Relaxed structures: Pt4AuSn

In Pt4AuSn, one Pt atom in 16 (next to 1 Au, 10 Pt and 1 Sn) was replaced by Al or Ag. All runs used one cell of 24 atoms, in which the atoms and the lattice relaxed.

Pt4AuSn (P21/m), relaxed in HSE06:
{"group": "P2_1/m", "cell": {"a": 4.789, "b": 5.866, "c": 6.955, "beta": 93.63}, "sites": [["Au", "2e", 0.1892, 0.75, 0.324], ["Pt", "2a", 0, 0, 0], ["Pt", "2e", 0.4934, 0.25, 0.0052], ["Pt", "4f", 0.3088, 0.0001, 0.6628], ["Sn", "2e", 0.1918, 0.25, 0.3278]]}

Pt4AuSn (P21/m), relaxed in HSE12:
{"group": "P2_1/m", "cell": {"a": 4.773, "b": 5.88, "c": 6.941, "beta": 93.78}, "sites": [["Au", "2e", 0.1895, 0.75, 0.3233], ["Pt", "2a", 0, 0, 0], ["Pt", "2e", 0.4929, 0.25, 0.0057], ["Pt", "4f", 0.308, 0.5001, 0.662], ["Sn", "2e", 0.1923, 0.25, 0.3272]]}

Al substituting for Pt (next to 1 Au, 10 Pt and 1 Sn) in Pt4AuSn (P21/m), 1 in 16, relaxed in r2SCAN:
24
Lattice="4.8266 5.8312 -0.0086 4.8266 -5.8312 -0.0086 -4.4735 0 -6.9554" pbc="T T T"
Pt 0.375 0.013 -6.96
Pt 0.375 2.902 -6.96
Pt 0.42 -5.764 -6.91
Pt 0.42 -2.983 -6.91
Pt 2.778 1.458 -6.916
Pt 3.457 -2.984 -4.765
Pt -1.37 0.069 -4.756
Au 1.093 -1.429 -4.69
Sn 1.148 1.458 -4.658
Au 1.093 4.344 -4.69
Sn 1.051 -4.373 -4.573
Pt 3.522 -0.051 -4.618
Pt 3.522 2.967 -4.618
Au 4.029 -4.373 -2.324
Pt 1.66 -2.888 -2.312
Sn 4.058 -1.48 -2.282
Pt 1.633 0.023 -2.307
Pt 6.486 -0.028 -2.321
Au 4.058 1.458 -2.253
Pt 1.633 2.892 -2.307
Sn 4.058 4.396 -2.282
Pt 7.295 -1.508 -0.051
Al 2.423 1.458 -0.119
Pt 2.468 -1.407 -0.043

Al substituting for Pt (next to 1 Au, 10 Pt and 1 Sn) in Pt4AuSn (P21/m), 1 in 16, relaxed in PBEsol:
24
Lattice="4.819 5.775 -0.0005 4.819 -5.775 -0.0005 -4.478 0 -6.9236" pbc="T T T"
Pt 0.395 -5.72 -6.881
Pt 0.395 -2.943 -6.881
Pt 0.362 0.01 -6.915
Pt 2.768 1.444 -6.894
Pt 0.362 2.877 -6.915
Pt 3.444 -2.943 -4.719
Pt -1.375 0.056 -4.718
Sn 1.039 -4.331 -4.551
Au 1.076 -1.427 -4.65
Pt 3.493 -0.044 -4.607
Sn 1.126 1.444 -4.627
Pt 3.493 2.931 -4.607
Au 1.076 4.314 -4.65
Au 4.039 -4.331 -2.311
Pt 1.662 -2.869 -2.285
Sn 4.055 -1.463 -2.27
Pt 1.644 0.018 -2.286
Pt 6.481 -0.019 -2.286
Pt 1.644 2.869 -2.286
Sn 4.055 4.35 -2.27
Au 4.057 1.444 -2.246
Al 2.432 1.444 -0.112
Pt 7.27 -1.493 -0.027
Pt 2.451 -1.395 -0.026

Al substituting for Pt (next to 1 Au, 10 Pt and 1 Sn) in Pt4AuSn (P21/m), 1 in 16, relaxed in HSE06:
24
Lattice="4.7857 5.8527 -0.0301 4.7857 -5.8527 -0.0301 -4.4046 0 -6.9252" pbc="T T T"
Pt 0.394 0.019 -6.951
Pt 0.394 2.907 -6.951
Pt 0.454 -5.781 -6.902
Pt 0.454 -2.998 -6.902
Pt 2.782 1.463 -6.92
Pt 3.447 -2.997 -4.766
Au 1.101 -1.431 -4.695
Pt -1.338 0.07 -4.736
Sn 1.16 1.463 -4.658
Au 1.101 4.358 -4.695
Sn 1.061 -4.39 -4.572
Pt 3.515 -0.045 -4.621
Pt 3.515 2.971 -4.621
Pt 6.436 -0.035 -2.357
Au 4.004 -4.39 -2.334
Pt 1.65 -2.891 -2.327
Sn 4.033 -1.487 -2.286
Pt 1.634 0.023 -2.315
Au 4.043 1.463 -2.27
Pt 1.634 2.904 -2.315
Sn 4.033 4.413 -2.286
Pt 7.234 -1.501 -0.082
Pt 2.448 -1.425 -0.052
Al 2.401 1.463 -0.134

Al substituting for Pt (next to 1 Au, 10 Pt and 1 Sn) in Pt4AuSn (P21/m), 1 in 16, relaxed in HSE12:
24
Lattice="4.7676 5.8593 -0.0375 4.7676 -5.8593 -0.0375 -4.3771 0 -6.9141" pbc="T T T"
Pt 0.467 -5.784 -6.897
Pt 0.467 -3.004 -6.897
Pt 0.401 0.022 -6.947
Pt 2.779 1.465 -6.917
Pt 0.401 2.908 -6.947
Pt 3.442 -3.002 -4.767
Au 1.105 -1.43 -4.699
Pt -1.326 0.072 -4.729
Sn 1.165 1.465 -4.657
Au 1.105 4.359 -4.699
Sn 1.066 -4.394 -4.571
Pt 3.514 -0.043 -4.617
Pt 3.514 2.972 -4.617
Pt 6.411 -0.039 -2.373
Au 3.989 -4.394 -2.336
Pt 1.644 -2.891 -2.336
Sn 4.021 -1.489 -2.287
Pt 1.631 0.022 -2.319
Au 4.033 1.465 -2.272
Pt 1.631 2.907 -2.319
Sn 4.021 4.419 -2.287
Pt 7.209 -1.498 -0.096
Pt 2.442 -1.432 -0.058
Al 2.389 1.465 -0.139

Ag substituting for Pt (next to 1 Au, 10 Pt and 1 Sn) in Pt4AuSn (P21/m), 1 in 16, relaxed in r2SCAN:
24
Lattice="4.8262 5.8869 -0.0417 4.8262 -5.8869 -0.0417 -4.4257 0 -6.9078" pbc="T T T"
Pt 5.219 0.025 -6.967
Pt 0.393 -2.968 -6.925
Pt 0.45 -0.028 -6.947
Pt 2.796 1.472 -6.931
Pt 0.45 2.971 -6.947
Pt 3.578 -2.954 -4.654
Au 1.159 -1.504 -4.702
Sn 1.161 1.472 -4.69
Au 1.159 4.447 -4.702
Sn 1.146 -4.415 -4.635
Pt -1.248 0.01 -4.613
Pt 3.551 -0.017 -4.639
Pt 3.551 2.96 -4.639
Pt 1.608 -0.019 -2.383
Pt 6.495 0.001 -2.365
Pt 1.608 2.962 -2.383
Au 4.067 -4.415 -2.291
Pt 1.669 -2.945 -2.323
Sn 4.04 -1.459 -2.305
Au 4.069 1.472 -2.298
Sn 4.04 4.403 -2.305
Pt 7.28 -1.507 -0.091
Ag 2.429 1.472 -0.061
Pt 2.454 -1.437 -0.049

Ag substituting for Pt (next to 1 Au, 10 Pt and 1 Sn) in Pt4AuSn (P21/m), 1 in 16, relaxed in PBEsol:
24
Lattice="4.8156 5.8202 -0.0257 4.8156 -5.8202 -0.0257 -4.4387 0 -6.8898" pbc="T T T"
Pt 0.372 -2.926 -6.899
Pt 0.417 -0.022 -6.909
Pt 5.188 0.016 -6.924
Pt 2.778 1.455 -6.904
Pt 0.417 2.932 -6.909
Au 1.131 -1.483 -4.66
Sn 1.133 1.455 -4.653
Au 1.131 4.393 -4.66
Sn 1.123 -4.365 -4.612
Pt 3.54 -2.912 -4.63
Pt -1.275 0.002 -4.604
Pt 3.519 -0.013 -4.623
Pt 3.519 2.923 -4.623
Au 4.063 -4.365 -2.283
Pt 1.666 -2.916 -2.297
Sn 4.037 -1.443 -2.289
Pt 1.62 -0.015 -2.348
Pt 6.481 0.006 -2.323
Au 4.059 1.455 -2.284
Pt 1.62 2.925 -2.348
Sn 4.037 4.354 -2.289
Pt 7.251 -1.478 -0.057
Pt 2.436 -1.432 -0.032
Ag 2.426 1.455 -0.048

Ag substituting for Pt (next to 1 Au, 10 Pt and 1 Sn) in Pt4AuSn (P21/m), 1 in 16, relaxed in HSE06:
24
Lattice="4.79 5.9132 -0.0698 4.79 -5.9132 -0.0698 -4.3518 0 -6.8634" pbc="T T T"
Pt 5.214 0.028 -6.979
Pt 0.424 -2.985 -6.909
Pt 0.491 -0.028 -6.931
Pt 2.813 1.478 -6.926
Pt 0.491 2.984 -6.931
Pt 3.586 -2.967 -4.651
Au 1.179 -1.511 -4.703
Sn 1.186 1.478 -4.693
Au 1.179 4.468 -4.703
Sn 1.166 -4.435 -4.634
Pt -1.204 0.011 -4.582
Pt 3.556 -0.017 -4.64
Pt 3.556 2.973 -4.64
Pt 1.603 -0.017 -2.398
Pt 6.455 -0.004 -2.405
Pt 1.603 2.974 -2.398
Au 4.045 -4.435 -2.303
Pt 1.666 -2.953 -2.335
Sn 4.02 -1.464 -2.311
Au 4.053 1.478 -2.31
Sn 4.02 4.42 -2.311
Pt 7.225 -1.521 -0.138
Pt 2.435 -1.435 -0.068
Ag 2.41 1.478 -0.072

Ag substituting for Pt (next to 1 Au, 10 Pt and 1 Sn) in Pt4AuSn (P21/m), 1 in 16, relaxed in HSE12:
24
Lattice="4.7767 5.9191 -0.0783 4.7767 -5.9191 -0.0783 -4.3274 0 -6.8466" pbc="T T T"
Pt 5.211 0.031 -6.977
Pt 0.434 -2.991 -6.899
Pt 0.503 -0.027 -6.923
Pt 2.814 1.48 -6.919
Pt 0.503 2.987 -6.923
Au 1.186 -1.512 -4.703
Sn 1.194 1.48 -4.693
Au 1.186 4.472 -4.703
Sn 1.171 -4.439 -4.631
Pt 3.588 -2.972 -4.647
Pt -1.188 0.013 -4.569
Pt 3.557 -0.017 -4.635
Pt 3.557 2.977 -4.635
Pt 1.598 -0.016 -2.403
Pt 6.439 -0.007 -2.418
Pt 1.598 2.976 -2.403
Au 4.035 -4.439 -2.303
Pt 1.663 -2.953 -2.34
Sn 4.012 -1.465 -2.311
Au 4.046 1.48 -2.31
Sn 4.012 4.425 -2.311
Pt 7.207 -1.526 -0.154
Pt 2.43 -1.433 -0.076
Ag 2.403 1.48 -0.075
